Relaxed structures: RuIr

Films of RuIr with (11-20) faces were cut to different thicknesses. Each has the bulk's composition, and bare surfaces. The in-plane lattice was held at the bulk's, and all atoms relaxed.

The (11-20) surface of RuIr (P-6m2), 9.5 Å film, relaxed in PBEsol (Quantum ESPRESSO):
14
Lattice="4.3165 0 0 0 4.6862 0 0 0 21.1209" pbc="T T F"
Ir 2.158 0.857 6.627
Ru 0 2.267 6.637
Ir 2.158 3.204 7.826
Ru 0 4.613 7.851
Ir 2.158 0.795 9.218
Ru 0 2.334 9.193
Ir 2.158 3.124 10.56
Ru 0 4.665 10.56
Ir 2.158 0.795 11.903
Ru 0 2.334 11.928
Ir 2.158 3.204 13.295
Ru 0 4.613 13.27
Ir 2.158 0.857 14.493
Ru 0 2.267 14.484
